Ta6Ni6C (Fd-3m)

The starting structure is that of W6Fe6C (Fd-3m), with Fe replaced by Ni, and W replaced by Ta.

VASP relaxed the atoms and the lattice in PBE, with PBE PAW potentials (C, Ni_pv, Ta_pv), a 520 eV cutoff, Gaussian smearing of 0.1 eV and 4×4×4 k-points along the computed cell's own vectors. The spins are collinear and spin–orbit coupling is left out, so no moment has an orbital part. An atom's moment is the part within a sphere round it, so the atoms' moments needn't add up to the cell's.

Computing times, on virtual CPUs of a shared server
Method | k-points | Work | Runs | Total CPU time
PBE (VASP) | 4×4×4 | 1 cell of 26 atoms, relaxed | 4 | 4.3 h
A total includes any relaxation, mostly from another method's geometry, and further runs for band edges, spin states, other properties or references, whose cells and meshes can differ.

The PBE formation energy is against the pure elements, each relaxed by the same method, and has no fitted corrections. In a test on known compounds, such values lay typically 0.05 eV per atom from measured enthalpies, and over 0.18 in one case of ten. It doesn't show whether the crystal is stable against other compounds.

Property | Method and value
Net spin moment of the 26-atom cell | PBE gives 0.00 μB
Formation energy | PBE gives −0.356 eV/atom
Volume | PBE gives 13.49 Å³ per atom

In PBE the state given has no atom with a moment of 0.1 μB or more, and no gap or one of under 0.1 eV. Its spins started with sizes of 1.5 μB on Ni. The crystal was first relaxed from a start with parallel spins, and two other patterns of signs were then tried at that geometry. Both ended with much the same moments as the first. An order that wasn't tried may lie lower. The relaxation kept the symmetry of the atoms and their starting spins. Any distortions of under 0.02 Å were then averaged out.

The crystal is cubic (Fd-3m). Its 26-atom cell in POSCAR format:
Ta6Ni6C
1.0
0 5.5972 5.5972
5.5972 0 5.5972
5.5972 5.5972 0
C Ni Ta
2 12 12
Direct
0.75 0.75 0.75
0.5 0.5 0.5
0.9178 0.2467 0.9178
0.3322 0.0033 0.3322
0.3322 0.3322 0.3322
0.0033 0.3322 0.3322
0.9178 0.9178 0.2467
0.2467 0.9178 0.9178
0.3322 0.3322 0.0033
0.125 0.125 0.625
0.9178 0.9178 0.9178
0.125 0.625 0.125
0.125 0.125 0.125
0.625 0.125 0.125
0.3023 0.6977 0.6977
0.3023 0.3023 0.6977
0.5523 0.9477 0.5523
0.9477 0.5523 0.5523
0.5523 0.9477 0.9477
0.6977 0.3023 0.3023
0.9477 0.5523 0.9477
0.3023 0.6977 0.3023
0.5523 0.5523 0.9477
0.6977 0.3023 0.6977
0.6977 0.6977 0.3023
0.9477 0.9477 0.5523

Spin moments in μB, in the same order of atoms:
PBE: 0.00 0.00 0.00 0.00 0.00 0.00 0.00 0.00 0.00 0.00 0.00 0.00 0.00 0.00 0.00 0.00 0.00 0.00 0.00 0.00 0.00 0.00 0.00 0.00 0.00 0.00